Relaxed structures: Ti4VN4

In Ti4VN4, one V atom in 4 was replaced by Mn, Nb or Mo. All runs used one cell of 36 atoms, in which the atoms and the lattice relaxed.

Ti4VN4 (I4/m), relaxed in PBEsol:
{"group": "I4/m", "cell": {"a": 6.525, "c": 4.221}, "sites": [["N", "8h", 0.099, 0.2964, 0], ["Ti", "8h", 0.1061, 0.3073, 0.5], ["V", "2a", 0, 0, 0]]}

Mn substituting for V in Ti4VN4 (I4/m), 1 in 4, spin-polarized, relaxed in PBEsol:
{"group": "I4/m", "cell": {"a": 9.223, "c": 8.414}, "sites": [["Mn", "2a", 0, 0, 0], ["N", "8h", 0.0979, 0.1958, 0], ["N", "8h", 0.0986, 0.1978, 0.5], ["N", "16i", 0.0987, 0.6981, 0.2496], ["Ti", "8h", 0.0996, 0.7078, 0.5], ["Ti", "8h", 0.1003, 0.7063, 0], ["Ti", "16i", 0.1007, 0.2066, 0.2485], ["V", "2b", 0, 0, 0.5], ["V", "4d", 0, 0.5, 0.25]]}

Nb substituting for V in Ti4VN4 (I4/m), 1 in 4, relaxed in PBEsol:
{"group": "I4/m", "cell": {"a": 9.283, "c": 8.45}, "sites": [["N", "8h", 0.0989, 0.1969, 0.5], ["N", "8h", 0.1019, 0.2053, 0], ["N", "16i", 0.0981, 0.6974, 0.2501], ["Nb", "2a", 0, 0, 0], ["Ti", "8h", 0.0995, 0.708, 0.5], ["Ti", "8h", 0.1018, 0.7047, 0], ["Ti", "16i", 0.1011, 0.2081, 0.2503], ["V", "2b", 0, 0, 0.5], ["V", "4d", 0, 0.5, 0.25]]}

Mo substituting for V in Ti4VN4 (I4/m), 1 in 4, relaxed in PBEsol:
{"group": "I4/m", "cell": {"a": 9.258, "c": 8.433}, "sites": [["Mo", "2a", 0, 0, 0], ["N", "8h", 0.0988, 0.1972, 0.5], ["N", "8h", 0.1011, 0.2041, 0], ["N", "16i", 0.0985, 0.6974, 0.2498], ["Ti", "8h", 0.0997, 0.7074, 0.5], ["Ti", "8h", 0.1019, 0.7055, 0], ["Ti", "16i", 0.1007, 0.2063, 0.2493], ["V", "2b", 0, 0, 0.5], ["V", "4d", 0, 0.5, 0.25]]}
